Relaxed structures: InGa3Sb4

Shear strain was applied to InGa3Sb4 between [001] and [100]. The strain is the decrease of the right angle between them, in hundredths of a radian. Indices refer to the conventional cell of the ordered crystal (Pmm2). On the cubic axes of the simpler crystal in which Ga and In aren't told apart, [001] is of the type <100> and [100] is of the type <110>. Only the atoms relaxed in the strained cells.

InGa3Sb4 (Pmm2), relaxed in PBE+D3 (SIESTA):
{"group": "Pmm2", "cell": {"a": 4.451, "b": 8.927, "c": 6.282}, "sites": [["Ga", "1b", 0, 0.5, 0.9987], ["Ga", "2h", 0.5, 0.2574, 0.4996], ["In", "1a", 0, 0, 0.9998], ["Sb", "1c", 0.5, 0, 0.2753], ["Sb", "1d", 0.5, 0.5, 0.2425], ["Sb", "2g", 0, 0.2607, 0.7423]]}

InGa3Sb4 (Pmm2), +1.8% shear strain between [001] and [100], relaxed in PBE (GPAW):
{"group": "Pm", "cell": {"a": 4.462, "b": 8.946, "c": 6.298, "beta": 91.03}, "sites": [["Ga", "1b", 0.0018, 0.5, 0.0016], ["Ga", "2c", 0.5014, 0.2571, 0.5004], ["In", "1a", 0.0032, 0, 0.9999], ["Sb", "1a", 0.4982, 0, 0.725], ["Sb", "1b", 0.4984, 0.5, 0.7573], ["Sb", "2c", 0.9978, 0.2606, 0.2577]]}

InGa3Sb4 (Pmm2), +1.8% shear strain between [001] and [100], relaxed in PBE+D3 (SIESTA):
{"group": "Pm", "cell": {"a": 4.451, "b": 8.927, "c": 6.283, "beta": 91.03}, "sites": [["Ga", "1b", 0.0018, 0.5, 0.0014], ["Ga", "2c", 0.5013, 0.2573, 0.5004], ["In", "1a", 0.0038, 0, 0.0001], ["Sb", "1a", 0.4986, 0, 0.7247], ["Sb", "1b", 0.4982, 0.5, 0.7575], ["Sb", "2c", 0.9975, 0.2606, 0.2577]]}

InGa3Sb4 (Pmm2), +3.6% shear strain between [001] and [100], relaxed in PBE (GPAW):
{"group": "Pm", "cell": {"a": 4.462, "b": 8.946, "c": 6.299, "beta": 92.06}, "sites": [["Ga", "1b", 0.0035, 0.5, 0.0017], ["Ga", "2c", 0.5025, 0.2571, 0.5005], ["In", "1a", 0.0066, 0, 0.9999], ["Sb", "1a", 0.497, 0, 0.725], ["Sb", "1b", 0.497, 0.5, 0.7572], ["Sb", "2c", 0.9955, 0.2606, 0.2576]]}

InGa3Sb4 (Pmm2), +3.6% shear strain between [001] and [100], relaxed in PBE+D3 (SIESTA):
{"group": "Pm", "cell": {"a": 4.451, "b": 8.927, "c": 6.283, "beta": 92.06}, "sites": [["Ga", "1b", 0.0038, 0.5, 0.0015], ["Ga", "2c", 0.5023, 0.2573, 0.5005], ["In", "1a", 0.0076, 0, 0.0002], ["Sb", "1a", 0.4975, 0, 0.7247], ["Sb", "1b", 0.4968, 0.5, 0.7574], ["Sb", "2c", 0.9949, 0.2606, 0.2575]]}

InGa3Sb4 (Pmm2), +5.4% shear strain between [001] and [100], relaxed in PBE (GPAW):
{"group": "Pm", "cell": {"a": 4.463, "b": 8.946, "c": 6.3, "beta": 93.09}, "sites": [["Ga", "1b", 0.0051, 0.5, 0.002], ["Ga", "2c", 0.5035, 0.2571, 0.5006], ["In", "1a", 0.0101, 0, 0.0001], ["Sb", "1a", 0.4958, 0, 0.7249], ["Sb", "1b", 0.4955, 0.5, 0.7571], ["Sb", "2c", 0.9933, 0.2605, 0.2574]]}

InGa3Sb4 (Pmm2), +5.4% shear strain between [001] and [100], relaxed in PBEsol (VASP):
{"group": "Pm", "cell": {"a": 4.398, "b": 8.814, "c": 6.205, "beta": 93.09}, "sites": [["Ga", "1b", 0.0055, 0.5, 0.0017], ["Ga", "2c", 0.5036, 0.2575, 0.5006], ["In", "1a", 0.0109, 0, 0.0004], ["Sb", "1a", 0.4959, 0, 0.7236], ["Sb", "1b", 0.4952, 0.5, 0.7576], ["Sb", "2c", 0.9927, 0.2611, 0.2578]]}

InGa3Sb4 (Pmm2), +5.4% shear strain between [001] and [100], relaxed in PBE+D3 (SIESTA):
{"group": "Pm", "cell": {"a": 4.452, "b": 8.927, "c": 6.285, "beta": 93.09}, "sites": [["Ga", "1b", 0.0054, 0.5, 0.0017], ["Ga", "2c", 0.5034, 0.2573, 0.5007], ["In", "1a", 0.0115, 0, 0.0003], ["Sb", "1a", 0.4964, 0, 0.7247], ["Sb", "1b", 0.495, 0.5, 0.7573], ["Sb", "2c", 0.9924, 0.2605, 0.2573]]}
